Tetragonal LiPdCoF6 from first principles

The starting structure is that of LiNiRhF6 (P42nm), with Ni replaced by Co, and Rh replaced by Pd.

VASP relaxed the atoms and the lattice in PBE+U, with PBE PAW potentials (Li_sv, F, Co, Pd), a 520 eV cutoff, Gaussian smearing of 0.05 eV, U = 3.32 eV on Co d and 5×5×3 k-points along the computed cell's own vectors. r2SCAN was run once at that geometry, with no U, from the same starting spins. The spins are collinear and spin–orbit coupling is left out, so no moment has an orbital part. An atom's moment is the part within a sphere round it, so the atoms' moments needn't add up to the cell's. In a test, such moments on V to Ni lay typically 0.2 to 0.4 μB from measured ordered moments. In a test, a search of spin orders like the one below ended with antiparallel spins for three in four known antiferromagnets, and with parallel ones for seven in eight ferromagnets.

Computing times, on virtual CPUs of a shared server
Method | k-points | Work | Runs | Total CPU time
PBE+U (VASP) | 5×5×3 | 1 cell of 18 atoms, relaxed | 12 | 3.1 h
r2SCAN (VASP) | 5×5×3 | 1 cell of 18 atoms, fixed geometry | 1 | 64 min
A total includes any relaxation, mostly from another method's geometry, and further runs for band edges, spin states, other properties or references, whose cells and meshes can differ.

The PBE+U formation energy is against the pure elements, each relaxed by the same method but with no U on Co. It includes the fitted corrections of Wang et al. (2021) that the Materials Project uses: −0.462 eV for each F and −1.638 eV for each Co. In a test on known compounds, such values lay typically 0.05 eV per atom from measured enthalpies, and over 0.18 in one case of ten. It doesn't show whether the crystal is stable against other compounds.

Property | Method and value
Net spin moment of the 18-atom cell | PBE+U gives 4.00 μB, r2SCAN gives 4.00 μB
Formation energy | PBE+U gives −2.211 eV/atom
Volume | PBE+U gives 11.90 Å³ per atom

In PBE+U the state given has antiparallel spins that don't cancel, and a gap at the computed k-points. Its spins started with sizes of 4 μB on Co. The crystal was first relaxed from a start with parallel spins, and one other pattern of signs was then tried at that geometry. The first state is the one given. The other had antiparallel spins that cancel, and lay 1113 meV per atom of Co above it. An order that wasn't tried may lie lower. The same was done from low starting moments on Co, which ended 126 meV per atom higher, with up to 1.0 μB on Co. The relaxation kept the symmetry of the atoms and their starting spins. Any distortions of under 0.02 Å were then averaged out.

The crystal is tetragonal, P42nm (No. 102), with a = 4.705 Å, c = 9.680 Å. These and the sites are of the conventional cell, and the computed one has 18 atoms.

Element | Site | Position | Spin moment in PBE+U (μB) | Spin moment in r2SCAN (μB)
Li | 2a | 0, 0, 0.0064 | 0.00 | 0.00
F | 4c | 0.3014, 0.3014, 0.0039 | −0.04 | −0.02
F | 4c | 0.2006, 0.7994, 0.1648 | −0.05 | −0.02
F | 4c | 0.2970, 0.2970, 0.3301 | 0.03 | 0.03
Co | 2a | 0, 0, 0.6639 | 2.80 | 2.86
Pd | 2a | 0, 0, 0.3323 | −0.66 | −0.86